Relaxed structures: Mo2SeTe3

The amount of Bi in Mo2SeTe3 was varied, by putting it in place of one Te atom (site 1 of 3) in cells of 36 and 12 atoms. In each cell the atoms and the lattice relaxed.

Bi substituting for Te (site 1 of 3) in Mo2SeTe3 (P-3m1), 5.56% Bi, spin-polarized, relaxed in rev-vdW-DF2 (VASP):
{"group": "P31m", "cell": {"a": 6.027, "c": 27.582}, "sites": [["Bi", "1a", 0, 0, 0.1868], ["Mo", "1a", 0, 0, 0.3719], ["Mo", "1a", 0, 0, 0.8862], ["Mo", "2b", "1/3", "2/3", 0.3722], ["Mo", "2b", "1/3", "2/3", 0.8862], ["Mo", "3c", 0, 0.6666, 0.6289], ["Mo", "3c", 0, 0.6675, 0.1113], ["Se", "1a", 0, 0, 0.0554], ["Se", "2b", "1/3", "2/3", 0.0549], ["Se", "3c", 0, 0.6667, 0.9441], ["Te", "1a", 0, 0, 0.5622], ["Te", "1a", 0, 0, 0.6954], ["Te", "2b", "1/3", "2/3", 0.1791], ["Te", "2b", "1/3", "2/3", 0.5622], ["Te", "2b", "1/3", "2/3", 0.6954], ["Te", "3c", 0, 0.666, 0.3054], ["Te", "3c", 0, 0.6666, 0.8191], ["Te", "3c", 0, 0.667, 0.4386]]}
